Trigonal Pb4SnSe2Te3 from first principles

The starting structure is that of Pb4SnTe5 (R-3m), with 2/5 of the Te replaced by Se in one ordered arrangement.

The geometry is from r2SCAN (VASP, 500 eV cutoff) under symmetry constraints. Single-point runs followed with the hybrid HSE06 (VASP). Values from PBEsol (VASP) and the machine-learned potential PET-OMat-S follow a separate relaxation.

Computing times, on virtual CPUs of a shared Intel Xeon server
Method | k-points | One run
r2SCAN (VASP) | 8×8×8 | 3.5 min on 16 CPUs
PBEsol (VASP) | 8×8×8 | 2.3 min on 8 CPUs
HSE06 (VASP) | 5×5×5 | 1.7 h on 16 CPUs
PET-OMat-S | n/a | under 1 s on 1 CPU
One run is the wall time to compute the 10-atom cell from scratch, at fixed geometry with those k-points, plus any analysis of its bands, orbitals and charges, which differs between methods.

Spin-orbit coupling is left out of the properties listed below, though the crystal holds Pb and Te.

The crystal is trigonal (R-3m). Its primitive cell in POSCAR format:
Pb4SnSe2Te3
1.0
-4.4978 0 0
2.2489 -3.8952 0
2.2489 1.2984 18.3518
Se Sn Te Pb
2 1 3 4
Direct
0.6076 0.3038 0.9114
0.3924 0.6962 0.0886
0 0 0
0 0.5 0.5
0.8078 0.9039 0.7117
0.1922 0.0961 0.2883
0.788 0.394 0.182
0.5961 0.798 0.3941
0.4039 0.202 0.6059
0.212 0.606 0.818

Sn has 6 Se at 3.06 Å.

Property | Method and value
Band gap (eV) | r2SCAN gives 0.61, HSE06 gives 0.75, PBEsol gives 0.24
Formation energy (eV/atom) | r2SCAN gives −0.511, PBEsol gives −0.410, PET-OMat-S gives −0.439
Volume per atom (Å³) | r2SCAN gives 32.15, PBEsol gives 30.87, PET-OMat-S gives 32.72
Bulk modulus (GPa) | PET-OMat-S gives 40
Harmonic-mean electron mass (m_e) | r2SCAN gives 0.197

In r2SCAN the gap is nearly direct; the valence edge is mainly Se p, Te p and Pb s; the conduction edge is mainly Pb p and Sn p.

At 0 K, PET-OMat-S finds it unstable, with imaginary vibration at the zone centre (down to 31i cm⁻¹).